Relaxed structures: SnGe3SSe3

A uniaxial stress strained SnGe3SSe3 along [001]. Positive strain is tensile. Indices refer to the conventional cell of the ordered crystal (Pmm2). The atoms and the rest of the lattice relaxed, so that the only stress is the imposed one.

SnGe3SSe3 (Pmm2), -1.5% uniaxial strain along [001], relaxed in PBEsol (GPAW):
{"group": "Pmm2", "cell": {"a": 3.958, "b": 5.635, "c": 7.944}, "sites": [["Ge", "1a", 0, 0, 0.0011], ["Ge", "1d", 0.5, 0.5, 0.2586], ["Ge", "1d", 0.5, 0.5, 0.7656], ["S", "1c", 0.5, 0, 0.7555], ["Se", "1b", 0, 0.5, 0.4845], ["Se", "1b", 0, 0.5, 0.987], ["Se", "1c", 0.5, 0, 0.229], ["Sn", "1a", 0, 0, 0.5187]]}

SnGe3SSe3 (Pmm2), -0.75% uniaxial strain along [001], relaxed in PBEsol (GPAW):
{"group": "Pmm2", "cell": {"a": 3.944, "b": 5.635, "c": 8.004}, "sites": [["Ge", "1a", 0, 0, 0.0022], ["Ge", "1d", 0.5, 0.5, 0.2593], ["Ge", "1d", 0.5, 0.5, 0.7666], ["S", "1c", 0.5, 0, 0.7549], ["Se", "1b", 0, 0.5, 0.483], ["Se", "1b", 0, 0.5, 0.986], ["Se", "1c", 0.5, 0, 0.2282], ["Sn", "1a", 0, 0, 0.5198]]}

SnGe3SSe3 (Pmm2), +0.75% uniaxial strain along [001], relaxed in PBEsol (GPAW):
{"group": "Pmm2", "cell": {"a": 3.917, "b": 5.636, "c": 8.125}, "sites": [["Ge", "1a", 0, 0, 0.0042], ["Ge", "1d", 0.5, 0.5, 0.2604], ["Ge", "1d", 0.5, 0.5, 0.7683], ["S", "1c", 0.5, 0, 0.7538], ["Se", "1b", 0, 0.5, 0.4804], ["Se", "1b", 0, 0.5, 0.9843], ["Se", "1c", 0.5, 0, 0.2266], ["Sn", "1a", 0, 0, 0.522]]}

SnGe3SSe3 (Pmm2), +1.5% uniaxial strain along [001], relaxed in PBEsol (GPAW):
{"group": "Pmm2", "cell": {"a": 3.904, "b": 5.635, "c": 8.186}, "sites": [["Ge", "1a", 0, 0, 0.0052], ["Ge", "1d", 0.5, 0.5, 0.2609], ["Ge", "1d", 0.5, 0.5, 0.7691], ["S", "1c", 0.5, 0, 0.7533], ["Se", "1b", 0, 0.5, 0.479], ["Se", "1b", 0, 0.5, 0.9834], ["Se", "1c", 0.5, 0, 0.2259], ["Sn", "1a", 0, 0, 0.5232]]}

SnGe3SSe3 (Pmm2), +1.5% uniaxial strain along [001], other dimensions held, relaxed in PBEsol (GPAW):
{"group": "Pmm2", "cell": {"a": 3.93, "b": 5.635, "c": 8.186}, "sites": [["Ge", "1a", 0, 0, 0.0057], ["Ge", "1d", 0.5, 0.5, 0.2611], ["Ge", "1d", 0.5, 0.5, 0.7694], ["S", "1c", 0.5, 0, 0.753], ["Se", "1b", 0, 0.5, 0.4783], ["Se", "1b", 0, 0.5, 0.9829], ["Se", "1c", 0.5, 0, 0.2257], ["Sn", "1a", 0, 0, 0.5237]]}
